Computed properties of NaPdTl2F6 (I4/mmm)

The starting structure is a calculated one, made by putting other elements into a structure from the Materials Project or the Crystallography Open Database and relaxing it with the learned potential PET-OMat.

How was it computed?
Our DFT code relaxed the cell in r2SCAN, with our DFT code's soft PAW datasets, plane waves to 500 eV, Gaussian smearing of 0.1 eV. A copy was also relaxed with PBEsol (our DFT code).

Computing times, on virtual CPUs of a shared AMD EPYC server
Method | k-points | One run
r2SCAN (our DFT code) | 7×7×7 | 48 s on 1 CPU
r2SCAN (VASP) | 7×7×7 | not given
PBEsol (our DFT code) | 7×7×7 | 30 s on 1 CPU
r2SCAN+SOC (our DFT code) | 7×7×7 | 98 s on 1 CPU
HSE06 (our DFT code) | 7×7×7 | 35 s on 8 CPUs
PBEsol+DMFT (w2dynamics) | 8×8×8 | not given
One run is the wall time to compute the 10-atom cell from scratch, at fixed geometry with those k-points, plus any analysis of its bands, orbitals and charges, which differs between methods. DMFT's k-points and times are for primitive cells, which can have fewer atoms, and one run covers its bands and all the iterations of its loop.

The density of states is a broadened average over interpolated bands, and can be 20% or more from the value at the Fermi level itself. The k-mesh alone can make changes of about 3% in the density of states, so its trend here is hardly resolved.

What does the calculation predict?
Property | r2SCAN | PBEsol
Formation energy (eV/atom) | −1.987 | −1.761
Volume per atom (Å³) | 15.64 | 15.61
Density of states at E_F (states/eV per atom) | 0.51 | 0.50

It has no band gap in r2SCAN, and the states at the Fermi level are mainly Pd d and F p. It has none in HSE06 either. Dynamical mean-field theory (PBEsol+DMFT in w2dynamics; U = 5.2 eV and J = 0.7 eV on Pd d; a static U of 12 eV on F p) describes the paramagnet at 600 K. Such results depend on U and J, and some true Mott insulators stay metals. The paramagnet is a metal whose quasiparticles are damped, so its mass enhancement is rough. It has a mass enhancement of 1.2 and unscreened d moments of up to 1.7 μB.

What is known of its stability?
At 0 K, PBEsol finds it unstable, with imaginary vibration at the zone centre (down to 34i cm⁻¹).

Where are the atoms?
The crystal is tetragonal (I4/mmm). Its primitive cell in JSON:
{"lattice_angstrom": [[-2.9736, 2.9736, 4.4229], [2.9736, -2.9736, 4.4229], [2.9736, 2.9736, -4.4229]], "species": ["F", "F", "F", "F", "F", "F", "Na", "Pd", "Tl", "Tl"], "fractional": [[0.2536, 0.2536, 0.0], [0.7464, 0.7464, 0.0], [0.2665, 0.2665, 0.533], [0.7335, 0.7335, 0.467], [0.2665, 0.7335, 0.0], [0.7335, 0.2665, 0.0], [0.0, 0.0, 0.0], [0.5, 0.5, 0.0], [0.75, 0.25, 0.5], [0.25, 0.75, 0.5]]}